Relaxed structures: CaSnO3

In CaSnO3, a fraction x of the Ca atoms was replaced by Mg. Every composition used one cell of 10 atoms with 2 of these sites, and the atoms and the lattice relaxed.

CaMgSn2O6 (R3), relaxed in r2SCAN+D3(BJ) (our DFT code):
{"group": "R3", "cell": {"a": 5.391, "c": 14.44}, "sites": [["Ca", "3a", 0, 0, 0.8671], ["Mg", "3a", 0, 0, 0.1433], ["O", "9b", 0.0021, 0.6905, 0.744], ["O", "9b", 0.0257, 0.4067, 0.9181], ["Sn", "3a", 0, 0, 0.3506], ["Sn", "3a", 0, 0, 0.6524]]}

CaMgSn2O6 (R3), relaxed in LDA (CP2K):
{"group": "R3", "cell": {"a": 5.366, "c": 14.369}, "sites": [["Ca", "3a", 0, 0, 0.1336], ["Mg", "3a", 0, 0, 0.8577], ["O", "9b", 0.002, 0.6928, 0.2555], ["O", "9b", 0.0726, 0.3596, 0.4148], ["Sn", "3a", 0, 0, 0.3491], ["Sn", "3a", 0, 0, 0.6486]]}

MgSnO3 (R-3), relaxed in r2SCAN+D3(BJ) (our DFT code):
{"group": "R-3", "cell": {"a": 5.25, "c": 14.038}, "sites": [["Mg", "6c", 0, 0, 0.1435], ["O", "18f", 0.0049, 0.3028, 0.2511], ["Sn", "6c", 0, 0, 0.3526]]}
